Computed properties of Nb9TeSe5 (Fmm2)

This crystal was built from Nb3Te2 (I4/mmm) by replacing 83.3% of the Te by Se in an ordered pattern.

We optimised the atoms and lattice with plane-wave r2SCAN+D3(BJ) in VASP, keeping the symmetry. For comparison we relaxed it with rev-vdW-DF2 (VASP).

Computing times, on virtual CPUs of a shared Intel Xeon server
Method | k-points | One run
r2SCAN+D3(BJ) (VASP) | 7×7×7 | 3.7 min on 16 CPUs
rev-vdW-DF2 (VASP) | 7×7×7 | 3 min on 12 CPUs
One run is the wall time to compute the 15-atom cell from scratch, at fixed geometry with those k-points, plus any analysis of its bands, orbitals and charges, which differs between methods.

The density of states is a broadened average over interpolated bands, and can be 20% or more from the value at the Fermi level itself. The k-mesh alone can make changes of about 3% in the density of states, so its trend here is hardly resolved. A review of the runs doubts the density of states, as the average over energy may be far from the value at the Fermi level itself, and can even change the other way.

The crystal is orthorhombic (Fmm2). Its primitive cell in extended XYZ format, in Å:
15
Lattice="4.8125 0 0 2.4062 0 7.235 -2.4062 -8.5346 0" pbc="T T T"
Nb 0 -0.012 0
Nb 0 -8.51 2.413
Nb 2.406 -8.51 4.822
Nb 2.406 -1.543 0
Nb 4.812 -1.542 2.436
Nb 2.406 -1.542 4.799
Nb 2.406 -6.939 2.411
Nb 0 -6.939 4.824
Nb 0 -6.957 0
Se 2.406 -5.781 0
Se 0 -5.748 2.422
Se 2.406 -5.748 4.813
Se 2.406 -2.734 2.421
Se 4.812 -2.734 4.814
Te 0 -3.035 0

Formation energy (eV/atom): r2SCAN+D3(BJ) gives −0.666, rev-vdW-DF2 gives −0.575
Volume per atom (Å³): r2SCAN+D3(BJ) gives 19.81, rev-vdW-DF2 gives 19.96
Density of states within 0.4 eV of E_F (states/eV per atom): r2SCAN+D3(BJ) gives 0.50, rev-vdW-DF2 gives 0.54

It has no band gap in r2SCAN+D3(BJ), and the states at the Fermi level are mainly Nb d.

Its r2SCAN+D3(BJ) energy of mixing from Nb3Te2 and Nb3Se2 in the I4/mmm structure is +4 meV/atom.